Relaxed structures: LaPt2Zn2

In LaPt2Zn2, every Zn atom was replaced by Mg, Al or Cu. Each began in the structure of LaPt2Zn2, and the atoms and the lattice relaxed within its symmetry.

LaPt2Zn2 (P4/mmm), relaxed in vdW-DF3-opt2 (Quantum ESPRESSO):
{"group": "P4/mmm", "cell": {"a": 4.139, "c": 5.675}, "sites": [["La", "1a", 0, 0, 0], ["Pt", "2h", 0.5, 0.5, 0.2348], ["Zn", "2e", 0, 0.5, 0.5]]}

LaPt2Zn2 (P4/mmm), relaxed in MS2 (GPAW):
{"group": "P4/mmm", "cell": {"a": 4.14, "c": 5.6}, "sites": [["La", "1a", 0, 0, 0], ["Pt", "2h", 0.5, 0.5, 0.2368], ["Zn", "2e", 0, 0.5, 0.5]]}

LaPt2Zn2 (P4/mmm), relaxed in HISS (our DFT code):
{"group": "P4/mmm", "cell": {"a": 4.154, "c": 5.691}, "sites": [["La", "1a", 0, 0, 0], ["Pt", "2h", 0.5, 0.5, 0.2366], ["Zn", "2e", 0, 0.5, 0.5]]}

LaPt2Mg2 (P4/mmm), relaxed in vdW-DF3-opt2 (Quantum ESPRESSO):
{"group": "P4/mmm", "cell": {"a": 4.231, "c": 5.886}, "sites": [["La", "1a", 0, 0, 0], ["Mg", "2e", 0, 0.5, 0.5], ["Pt", "2h", 0.5, 0.5, 0.2267]]}

LaPt2Mg2 (P4/mmm), relaxed in MS2 (GPAW):
{"group": "P4/mmm", "cell": {"a": 4.248, "c": 5.833}, "sites": [["La", "1a", 0, 0, 0], ["Mg", "2e", 0, 0.5, 0.5], ["Pt", "2h", 0.5, 0.5, 0.226]]}

LaPt2Mg2 (P4/mmm), relaxed in HISS (our DFT code):
{"group": "P4/mmm", "cell": {"a": 4.257, "c": 5.86}, "sites": [["La", "1a", 0, 0, 0], ["Mg", "2e", 0, 0.5, 0.5], ["Pt", "2h", 0.5, 0.5, 0.2296]]}

LaPt2Mg2 (P4/mmm), relaxed in HSE06 (our DFT code):
{"group": "P4/mmm", "cell": {"a": 4.255, "c": 5.868}, "sites": [["La", "1a", 0, 0, 0], ["Mg", "2e", 0, 0.5, 0.5], ["Pt", "2h", 0.5, 0.5, 0.2286]]}

LaPt2Al2 (P4/mmm), relaxed in PBEsol (our DFT code):
{"group": "P4/mmm", "cell": {"a": 4.192, "c": 5.522}, "sites": [["Al", "2e", 0, 0.5, 0.5], ["La", "1a", 0, 0, 0], ["Pt", "2h", 0.5, 0.5, 0.2402]]}

LaPt2Al2 (P4/mmm), relaxed in vdW-DF3-opt2 (Quantum ESPRESSO):
{"group": "P4/mmm", "cell": {"a": 4.205, "c": 5.568}, "sites": [["Al", "2e", 0, 0.5, 0.5], ["La", "1a", 0, 0, 0], ["Pt", "2h", 0.5, 0.5, 0.2404]]}

LaPt2Al2 (P4/mmm), relaxed in MS2 (GPAW):
{"group": "P4/mmm", "cell": {"a": 4.211, "c": 5.519}, "sites": [["Al", "2e", 0, 0.5, 0.5], ["La", "1a", 0, 0, 0], ["Pt", "2h", 0.5, 0.5, 0.2402]]}

LaPt2Al2 (P4/mmm), relaxed in HISS (our DFT code):
{"group": "P4/mmm", "cell": {"a": 4.214, "c": 5.542}, "sites": [["Al", "2e", 0, 0.5, 0.5], ["La", "1a", 0, 0, 0], ["Pt", "2h", 0.5, 0.5, 0.2444]]}

LaPt2Al2 (P4/mmm), relaxed in HSE06 (our DFT code):
{"group": "P4/mmm", "cell": {"a": 4.219, "c": 5.547}, "sites": [["Al", "2e", 0, 0.5, 0.5], ["La", "1a", 0, 0, 0], ["Pt", "2h", 0.5, 0.5, 0.2434]]}

LaPt2Cu2 (P4/mmm), relaxed in PBEsol (our DFT code):
{"group": "P4/mmm", "cell": {"a": 4.017, "c": 5.61}, "sites": [["Cu", "2e", 0, 0.5, 0.5], ["La", "1a", 0, 0, 0], ["Pt", "2h", 0.5, 0.5, 0.2319]]}

LaPt2Cu2 (P4/mmm), relaxed in vdW-DF3-opt2 (Quantum ESPRESSO):
{"group": "P4/mmm", "cell": {"a": 4.028, "c": 5.676}, "sites": [["Cu", "2e", 0, 0.5, 0.5], ["La", "1a", 0, 0, 0], ["Pt", "2h", 0.5, 0.5, 0.2309]]}

LaPt2Cu2 (P4/mmm), relaxed in MS2 (GPAW):
{"group": "P4/mmm", "cell": {"a": 4.057, "c": 5.538}, "sites": [["Cu", "2e", 0, 0.5, 0.5], ["La", "1a", 0, 0, 0], ["Pt", "2h", 0.5, 0.5, 0.2344]]}

LaPt2Cu2 (P4/mmm), relaxed in HISS (our DFT code):
{"group": "P4/mmm", "cell": {"a": 4.049, "c": 5.715}, "sites": [["Cu", "2e", 0, 0.5, 0.5], ["La", "1a", 0, 0, 0], ["Pt", "2h", 0.5, 0.5, 0.2305]]}

LaPt2Cu2 (P4/mmm), relaxed in HSE06 (our DFT code):
{"group": "P4/mmm", "cell": {"a": 4.054, "c": 5.704}, "sites": [["Cu", "2e", 0, 0.5, 0.5], ["La", "1a", 0, 0, 0], ["Pt", "2h", 0.5, 0.5, 0.2305]]}

LaPt2Al2 (P4/mmm), held on the lattice of LaPt2Zn2, relaxed in r2SCAN (our DFT code):
{"group": "P4/mmm", "cell": {"a": 4.158, "c": 5.667}, "sites": [["Al", "2e", 0, 0.5, 0.5], ["La", "1a", 0, 0, 0], ["Pt", "2h", 0.5, 0.5, 0.2409]]}

LaPt2Al2 (P4/mmm), held on the lattice of LaPt2Zn2, relaxed in PBEsol (our DFT code):
{"group": "P4/mmm", "cell": {"a": 4.124, "c": 5.625}, "sites": [["Al", "2e", 0, 0.5, 0.5], ["La", "1a", 0, 0, 0], ["Pt", "2h", 0.5, 0.5, 0.2388]]}

LaPt2Al2 (P4/mmm), held on the lattice of LaPt2Zn2, relaxed in vdW-DF3-opt2 (Quantum ESPRESSO):
{"group": "P4/mmm", "cell": {"a": 4.139, "c": 5.675}, "sites": [["Al", "2e", 0, 0.5, 0.5], ["La", "1a", 0, 0, 0], ["Pt", "2h", 0.5, 0.5, 0.239]]}

LaPt2Al2 (P4/mmm), held on the lattice of LaPt2Zn2, relaxed in MS2 (GPAW):
{"group": "P4/mmm", "cell": {"a": 4.14, "c": 5.6}, "sites": [["Al", "2e", 0, 0.5, 0.5], ["La", "1a", 0, 0, 0], ["Pt", "2h", 0.5, 0.5, 0.2388]]}

LaPt2Al2 (P4/mmm), held on the lattice of LaPt2Zn2, relaxed in HISS (our DFT code):
{"group": "P4/mmm", "cell": {"a": 4.154, "c": 5.691}, "sites": [["Al", "2e", 0, 0.5, 0.5], ["La", "1a", 0, 0, 0], ["Pt", "2h", 0.5, 0.5, 0.2442]]}

LaPt2Al2 (P4/mmm), held on the lattice of LaPt2Zn2, relaxed in HSE06 (our DFT code):
{"group": "P4/mmm", "cell": {"a": 4.159, "c": 5.703}, "sites": [["Al", "2e", 0, 0.5, 0.5], ["La", "1a", 0, 0, 0], ["Pt", "2h", 0.5, 0.5, 0.243]]}
